Relaxed structures: HoTiGe

Films of HoTiGe with (001) faces were cut to different thicknesses. Each has the bulk's composition, and bare surfaces. The in-plane lattice was held at the bulk's, and all atoms relaxed.

The (001) surface of HoTiGe (P4/nmm), 7.6 Å film, spin-polarized, relaxed in PBEsol:
6
Lattice="4.0167 0 0 0 4.0167 0 0 0 18.1908" pbc="T T F"
Ho 0 2.008 6.528
Ge 2.008 0 7.268
Ti 0 0 9.095
Ti 2.008 2.008 9.095
Ge 0 2.008 10.923
Ho 2.008 0 11.663
